Computed properties of B5Sb3As2 (Imm2)

B5Sb3As2 was derived from B5P3As2 (Imm2; itself made from BP by substitution) by replacing P by Sb.

Method
The geometry is from r2SCAN (VASP, 520 eV cutoff) under symmetry constraints. Single-point runs followed with the hybrid PBE0@PBE (GPAW). Values from PBEsol (VASP) and the machine-learned potential PET-OMat-S follow a separate relaxation.

Computing times, on virtual CPUs of a shared AMD EPYC server
Method | k-points | One run
r2SCAN (VASP) | 7×7×7 | not given
r2SCAN (GPAW) | 7×7×7 | 27 min on 8 CPUs
PBEsol (VASP) | 7×7×7 | not given
LAK (VASP) | 7×7×7 | not given
PBE0@PBE (GPAW) | 4×4×4 | 18 min on 4 CPUs
PET-OMat-S | n/a | under 1 s on 1 CPU
One run is the wall time to compute the 10-atom cell from scratch, at fixed geometry with those k-points, plus any analysis of its bands, orbitals and charges, which differs between methods.

The PBE0@PBE k-mesh misses a band edge, which was reached by a step of 0.16 eV along the r2SCAN bands.

Properties
Property | r2SCAN | PBE0@PBE | PBEsol | PET-OMat-S
Band gap (eV) | 0.79 | 1.86 | 0.55 | n/a
Formation energy (eV/atom) | 0.198 | n/a | 0.254 | 0.270
Volume per atom (Å³) | 16.32 | n/a | 16.14 | 16.56
Bulk modulus (GPa) | n/a | n/a | n/a | 106
Harmonic-mean electron mass (m_e) | 0.295 | n/a | 0.297 | n/a
Harmonic-mean hole mass (m_e) | 0.22 | n/a | 0.23 | n/a

In r2SCAN the gap is indirect; the valence edge is mainly B p and Sb p.

Stability
At 0 K, PET-OMat-S finds no imaginary vibration in a supercell of 80 atoms. In r2SCAN it is unstable against its elements.

Structure
{"space_group": "Imm2 (No. 44)", "abc_angstrom": [3.588, 17.976, 5.06], "angles": [90, 90, 90], "sites": [["B", "4d", 0, 0.293, 0.0219], ["B", "4d", 0, 0.1073, 0.9833], ["B", "2b", 0.5, 0, 0.4847], ["Sb", "4d", 0, 0.3943, 0.7482], ["Sb", "2a", 0, 0, 0.7455], ["As", "4d", 0, 0.2034, 0.7565]]}